Relaxed structures: InAlN2

In InAlN2, one Al atom in 10 was replaced by Ga or Hg. All runs used one cell of 40 atoms, in which the atoms and the lattice relaxed.

Ga substituting for Al in InAlN2 (I-42d), 1 in 10, relaxed in PBEsol (VASP):
{"group": "I-4", "cell": {"a": 10.523, "c": 9.221}, "sites": [["Al", "2a", 0, 0, 0], ["Al", "8g", 0.1003, 0.2995, 0.5011], ["Al", "8g", 0.1005, 0.8002, 0.7499], ["Ga", "2c", 0, 0.5, 0.25], ["In", "2b", 0, 0, 0.5], ["In", "2d", 0, 0.5, 0.75], ["In", "8g", 0.0999, 0.8006, 0.25], ["In", "8g", 0.1, 0.299, 0.9987], ["N", "8g", 0.0327, 0.6436, 0.3785], ["N", "8g", 0.0401, 0.1687, 0.6254], ["N", "8g", 0.0595, 0.131, 0.1247], ["N", "8g", 0.0692, 0.6596, 0.8746], ["N", "8g", 0.2305, 0.2412, 0.3746]]}

Hg substituting for Al in InAlN2 (I-42d), 1 in 10, spin-polarized, relaxed in PBEsol (VASP):
{"group": "I-4", "cell": {"a": 10.557, "c": 9.352}, "sites": [["Al", "2a", 0, 0, 0], ["Al", "8g", 0.1016, 0.2964, 0.5077], ["Al", "8g", 0.1022, 0.802, 0.7498], ["Hg", "2c", 0, 0.5, 0.25], ["In", "2b", 0, 0, 0.5], ["In", "2d", 0, 0.5, 0.75], ["In", "8g", 0.0978, 0.7994, 0.2494], ["In", "8g", 0.0998, 0.2949, 0.9911], ["N", "8g", 0.0398, 0.1655, 0.6296], ["N", "8g", 0.04, 0.6592, 0.3995], ["N", "8g", 0.0593, 0.1318, 0.1229], ["N", "8g", 0.0706, 0.6605, 0.8715], ["N", "8g", 0.2272, 0.2441, 0.3727]]}
